Magnetic moments of Mn6Co16Ge7 (Fm-3m)

The starting structure is that of V6Ni16Si7 (Fm-3m), with V replaced by Mn, Si replaced by Ge, and Ni replaced by Co.

VASP relaxed the atoms and the lattice in PBE, with PBE PAW potentials (Mn_pv, Co, Ge_d), a 520 eV cutoff, Gaussian smearing of 0.1 eV and 4×4×4 k-points along the computed cell's own vectors. The spins are collinear and spin–orbit coupling is left out, so no moment has an orbital part. An atom's moment is the part within a sphere round it, so the atoms' moments needn't add up to the cell's. In a test, such moments on V to Ni lay typically 0.2 to 0.4 μB from measured ordered moments.

Computing times, on virtual CPUs of a shared Intel Xeon server
Method | k-points | Work | Runs | Total CPU time
PBE (VASP) | 4×4×4 | 1 cell of 29 atoms, relaxed | 2 | 76 min
A total includes any relaxation, mostly from another method's geometry, and further runs for band edges, spin states, other properties or references, whose cells and meshes can differ.

The PBE formation energy is against the pure elements, each relaxed by the same method, and has no fitted corrections. In a test on known compounds, such values lay typically 0.05 eV per atom from measured enthalpies, and over 0.18 in one case of ten. It doesn't show whether the crystal is stable against other compounds.

Property | Method and value
Net spin moment of the 29-atom cell | PBE gives 35.04 μB
Formation energy | PBE gives −0.063 eV/atom
Volume | PBE gives 12.60 Å³ per atom

In PBE the state given has parallel spins, and no gap or one of under 0.1 eV. Its spins started with sizes of 4 μB on Mn and 2.5 μB on Co. The crystal was relaxed from a start with parallel spins. No other order was tried, so the true one is left open. The relaxation kept the symmetry of the atoms and their starting spins. Any distortions of under 0.02 Å were then averaged out.

The crystal is cubic (Fm-3m). Its 29-atom cell in JSON:
{"lattice_angstrom": [[0.0, 5.6749, 5.6749], [5.6749, 0.0, 5.6749], [5.6749, 5.6749, 0.0]], "species": ["Mn", "Mn", "Mn", "Mn", "Mn", "Mn", "Co", "Co", "Co", "Co", "Co", "Co", "Co", "Co", "Co", "Co", "Co", "Co", "Co", "Co", "Co", "Co", "Ge", "Ge", "Ge", "Ge", "Ge", "Ge", "Ge"], "fractional": [[0.2114, 0.2114, 0.7886], [0.7886, 0.2114, 0.7886], [0.2114, 0.7886, 0.7886], [0.2114, 0.7886, 0.2114], [0.7886, 0.2114, 0.2114], [0.7886, 0.7886, 0.2114], [0.8288, 0.8288, 0.5135], [0.8579, 0.3807, 0.3807], [0.6193, 0.6193, 0.1421], [0.8288, 0.8288, 0.8288], [0.5135, 0.8288, 0.8288], [0.3807, 0.8579, 0.3807], [0.3807, 0.3807, 0.3807], [0.1712, 0.1712, 0.4865], [0.6193, 0.1421, 0.6193], [0.1421, 0.6193, 0.6193], [0.6193, 0.6193, 0.6193], [0.1712, 0.4865, 0.1712], [0.3807, 0.3807, 0.8579], [0.4865, 0.1712, 0.1712], [0.8288, 0.5135, 0.8288], [0.1712, 0.1712, 0.1712], [0.0, 0.0, 0.5], [0.5, 0.5, 0.5], [0.0, 0.5, 0.0], [0.5, 0.5, 0.0], [0.5, 0.0, 0.0], [0.5, 0.0, 0.5], [0.0, 0.5, 0.5]]}

Spin moments in μB, in the same order of atoms:
PBE: 3.59 3.59 3.59 3.59 3.59 3.59 0.83 0.88 0.88 0.83 0.83 0.88 0.88 0.83 0.88 0.88 0.88 0.83 0.88 0.83 0.83 0.83 −0.07 −0.07 −0.07 −0.07 −0.07 −0.07 −0.07